Relaxed structures: Ga5AlN6

In Ga5AlN6, one Ga atom in 20 (site 1 of 3) was replaced by Ge or Hg. All runs used one cell of 48 atoms, in which the atoms and the lattice relaxed.

Ga5AlN6 (Pmm2), relaxed in r2SCAN+D3(BJ)-ATM:
{"group": "Pmm2", "cell": {"a": 3.159, "b": 9.48, "c": 4.464}, "sites": [["Al", "1d", 0.5, 0.5, 0.5002], ["Ga", "1a", 0, 0, 0.0003], ["Ga", "2g", 0, 0.3357, 0.9998], ["Ga", "2h", 0.5, 0.1682, 0.4998], ["N", "1b", 0, 0.5, 0.7357], ["N", "1c", 0.5, 0, 0.2518], ["N", "2g", 0, 0.1676, 0.7518], ["N", "2h", 0.5, 0.3382, 0.2545]]}

Ge substituting for Ga (site 1 of 3) in Ga5AlN6 (Pmm2), 1 in 20, relaxed in r2SCAN:
{"group": "Amm2", "cell": {"a": 9.521, "b": 12.683, "c": 8.973}, "sites": [["Al", "4e", 0.5, 0.1251, 0.7494], ["Al", "4e", 0.5, 0.1253, 0.2492], ["Ga", "2a", 0, 0, 0.4999], ["Ga", "4c", 0.3361, 0, 0.4995], ["Ga", "4c", 0.337, 0, 0.9985], ["Ga", "4d", 0, 0.2491, 0.5019], ["Ga", "8f", 0.1681, 0.1263, 0.2512], ["Ga", "8f", 0.1701, 0.1243, 0.7497], ["Ga", "8f", 0.336, 0.2496, 0.4999], ["Ge", "2a", 0, 0, 0.0001], ["N", "2b", 0.5, 0, 0.132], ["N", "2b", 0.5, 0, 0.6322], ["N", "4c", 0.163, 0, 0.1207], ["N", "4c", 0.1677, 0, 0.6238], ["N", "4d", 0, 0.1214, 0.8781], ["N", "4d", 0, 0.1256, 0.3741], ["N", "4e", 0.5, 0.2497, 0.6319], ["N", "8f", 0.1675, 0.2495, 0.6248], ["N", "8f", 0.3382, 0.1246, 0.3717], ["N", "8f", 0.3385, 0.1252, 0.873]]}

Ge substituting for Ga (site 1 of 3) in Ga5AlN6 (Pmm2), 1 in 20, relaxed in PBEsol:
{"group": "Amm2", "cell": {"a": 9.515, "b": 12.684, "c": 8.972}, "sites": [["Al", "4e", 0.5, 0.125, 0.7494], ["Al", "4e", 0.5, 0.1253, 0.2491], ["Ga", "2a", 0, 0, 0.4999], ["Ga", "4c", 0.3361, 0, 0.4996], ["Ga", "4c", 0.337, 0, 0.9986], ["Ga", "4d", 0, 0.2491, 0.5018], ["Ga", "8f", 0.1681, 0.1263, 0.2511], ["Ga", "8f", 0.1701, 0.1243, 0.7497], ["Ga", "8f", 0.3359, 0.2495, 0.5], ["Ge", "2a", 0, 0, 0.0002], ["N", "2b", 0.5, 0, 0.1317], ["N", "2b", 0.5, 0, 0.6318], ["N", "4c", 0.1631, 0, 0.1209], ["N", "4c", 0.1676, 0, 0.6239], ["N", "4d", 0, 0.1216, 0.8779], ["N", "4d", 0, 0.1255, 0.3741], ["N", "4e", 0.5, 0.2497, 0.6315], ["N", "8f", 0.1674, 0.2495, 0.6248], ["N", "8f", 0.3378, 0.1246, 0.3718], ["N", "8f", 0.3381, 0.1252, 0.8732]]}

Ge substituting for Ga (site 1 of 3) in Ga5AlN6 (Pmm2), 1 in 20, relaxed in r2SCAN+D3(BJ)-ATM:
{"group": "Amm2", "cell": {"a": 9.498, "b": 12.654, "c": 8.954}, "sites": [["Al", "4e", 0.5, 0.125, 0.7495], ["Al", "4e", 0.5, 0.1253, 0.2492], ["Ga", "2a", 0, 0, 0.4999], ["Ga", "4c", 0.3361, 0, 0.4996], ["Ga", "4c", 0.3371, 0, 0.9986], ["Ga", "4d", 0, 0.2491, 0.5018], ["Ga", "8f", 0.1681, 0.1262, 0.2512], ["Ga", "8f", 0.1701, 0.1243, 0.7497], ["Ga", "8f", 0.336, 0.2495, 0.4999], ["Ge", "2a", 0, 0, 0.0001], ["N", "2b", 0.5, 0, 0.1321], ["N", "2b", 0.5, 0, 0.6322], ["N", "4c", 0.163, 0, 0.1207], ["N", "4c", 0.1677, 0, 0.6239], ["N", "4d", 0, 0.1214, 0.8781], ["N", "4d", 0, 0.1256, 0.3741], ["N", "4e", 0.5, 0.2497, 0.6319], ["N", "8f", 0.1675, 0.2495, 0.6248], ["N", "8f", 0.3382, 0.1246, 0.3717], ["N", "8f", 0.3385, 0.1252, 0.873]]}

Ge substituting for Ga (site 1 of 3) in Ga5AlN6 (Pmm2), 1 in 20, relaxed in HSE06:
{"group": "Amm2", "cell": {"a": 9.513, "b": 12.688, "c": 8.971}, "sites": [["Al", "4e", 0.5, 0.125, 0.7497], ["Al", "4e", 0.5, 0.1253, 0.2494], ["Ga", "2a", 0, 0, 0.4998], ["Ga", "4c", 0.3362, 0, 0.4996], ["Ga", "4c", 0.337, 0, 0.9985], ["Ga", "4d", 0, 0.2492, 0.5018], ["Ga", "8f", 0.1681, 0.1263, 0.251], ["Ga", "8f", 0.1702, 0.1243, 0.7496], ["Ga", "8f", 0.336, 0.2495, 0.4999], ["Ge", "2a", 0, 0, 0], ["N", "2b", 0.5, 0, 0.132], ["N", "2b", 0.5, 0, 0.6322], ["N", "4c", 0.1625, 0, 0.1203], ["N", "4c", 0.1677, 0, 0.6238], ["N", "4d", 0, 0.1211, 0.8784], ["N", "4d", 0, 0.1256, 0.374], ["N", "4e", 0.5, 0.2497, 0.6319], ["N", "8f", 0.1675, 0.2494, 0.6248], ["N", "8f", 0.338, 0.1246, 0.3717], ["N", "8f", 0.3384, 0.1252, 0.8732]]}

Hg substituting for Ga (site 1 of 3) in Ga5AlN6 (Pmm2), 1 in 20, spin-polarized, relaxed in r2SCAN:
{"group": "Amm2", "cell": {"a": 9.537, "b": 12.728, "c": 9.02}, "sites": [["Al", "4e", 0.5, 0.125, 0.2518], ["Al", "4e", 0.5, 0.1251, 0.7486], ["Ga", "2a", 0, 0, 0.5007], ["Ga", "4c", 0.3363, 0, 0.5003], ["Ga", "4c", 0.3381, 0, 0.9985], ["Ga", "4d", 0, 0.2487, 0.4998], ["Ga", "8f", 0.1702, 0.1267, 0.2544], ["Ga", "8f", 0.1703, 0.1267, 0.7459], ["Ga", "8f", 0.3372, 0.2481, 0.0002], ["Hg", "2a", 0, 0, 0.9986], ["N", "2b", 0.5, 0, 0.1334], ["N", "2b", 0.5, 0, 0.632], ["N", "4c", 0.168, 0, 0.6236], ["N", "4c", 0.1884, 0, 0.141], ["N", "4d", 0, 0.1233, 0.3748], ["N", "4d", 0, 0.1406, 0.8563], ["N", "4e", 0.5, 0.2488, 0.1334], ["N", "8f", 0.1693, 0.2476, 0.1214], ["N", "8f", 0.3386, 0.1244, 0.8713], ["N", "8f", 0.3401, 0.1265, 0.3766]]}

Hg substituting for Ga (site 1 of 3) in Ga5AlN6 (Pmm2), 1 in 20, spin-polarized, relaxed in PBEsol:
{"group": "Amm2", "cell": {"a": 9.531, "b": 12.73, "c": 9.023}, "sites": [["Al", "4e", 0.5, 0.125, 0.2516], ["Al", "4e", 0.5, 0.1251, 0.7485], ["Ga", "2a", 0, 0, 0.5007], ["Ga", "4c", 0.3361, 0, 0.5001], ["Ga", "4c", 0.3376, 0, 0.9985], ["Ga", "4d", 0, 0.2489, 0.5], ["Ga", "8f", 0.17, 0.1266, 0.2542], ["Ga", "8f", 0.1702, 0.1266, 0.746], ["Ga", "8f", 0.3371, 0.2481, 0.0002], ["Hg", "2a", 0, 0, 0.9983], ["N", "2b", 0.5, 0, 0.1329], ["N", "2b", 0.5, 0, 0.6317], ["N", "4c", 0.168, 0, 0.6237], ["N", "4c", 0.1871, 0, 0.1405], ["N", "4d", 0, 0.1234, 0.3749], ["N", "4d", 0, 0.1401, 0.857], ["N", "4e", 0.5, 0.2489, 0.133], ["N", "8f", 0.1692, 0.2477, 0.1216], ["N", "8f", 0.3383, 0.1244, 0.8715], ["N", "8f", 0.3397, 0.1265, 0.3767]]}

Hg substituting for Ga (site 1 of 3) in Ga5AlN6 (Pmm2), 1 in 20, spin-polarized, relaxed in r2SCAN+D3(BJ)-ATM:
{"group": "Amm2", "cell": {"a": 9.516, "b": 12.701, "c": 9.001}, "sites": [["Al", "4e", 0.5, 0.125, 0.2518], ["Al", "4e", 0.5, 0.1251, 0.7485], ["Ga", "2a", 0, 0, 0.5008], ["Ga", "4c", 0.3363, 0, 0.5002], ["Ga", "4c", 0.338, 0, 0.9985], ["Ga", "4d", 0, 0.2487, 0.5], ["Ga", "8f", 0.1702, 0.1267, 0.2544], ["Ga", "8f", 0.1704, 0.1267, 0.7459], ["Ga", "8f", 0.3373, 0.248, 0.0002], ["Hg", "2a", 0, 0, 0.9985], ["N", "2b", 0.5, 0, 0.1334], ["N", "2b", 0.5, 0, 0.632], ["N", "4c", 0.1681, 0, 0.6237], ["N", "4c", 0.1883, 0, 0.1409], ["N", "4d", 0, 0.1233, 0.3748], ["N", "4d", 0, 0.1407, 0.8563], ["N", "4e", 0.5, 0.2488, 0.1334], ["N", "8f", 0.1693, 0.2476, 0.1214], ["N", "8f", 0.3386, 0.1244, 0.8713], ["N", "8f", 0.3401, 0.1265, 0.3766]]}

Hg substituting for Ga (site 1 of 3) in Ga5AlN6 (Pmm2), 1 in 20, spin-polarized, relaxed in HSE06:
{"group": "Amm2", "cell": {"a": 9.527, "b": 12.729, "c": 9.022}, "sites": [["Al", "4e", 0.5, 0.1251, 0.7487], ["Al", "4e", 0.5, 0.1251, 0.2521], ["Ga", "2a", 0, 0, 0.5005], ["Ga", "4c", 0.3363, 0, 0.5003], ["Ga", "4c", 0.338, 0, 0.9981], ["Ga", "4d", 0, 0.2487, 0.4998], ["Ga", "8f", 0.1702, 0.1268, 0.2543], ["Ga", "8f", 0.1702, 0.1267, 0.7457], ["Ga", "8f", 0.3372, 0.2481, 0.0003], ["Hg", "2a", 0, 0, 0.9975], ["N", "2b", 0.5, 0, 0.1336], ["N", "2b", 0.5, 0, 0.632], ["N", "4c", 0.1681, 0, 0.6235], ["N", "4c", 0.1876, 0, 0.1407], ["N", "4d", 0, 0.1234, 0.3747], ["N", "4d", 0, 0.14, 0.857], ["N", "4e", 0.5, 0.2488, 0.1333], ["N", "8f", 0.1693, 0.2477, 0.1215], ["N", "8f", 0.3386, 0.1244, 0.8714], ["N", "8f", 0.3399, 0.1265, 0.3767]]}
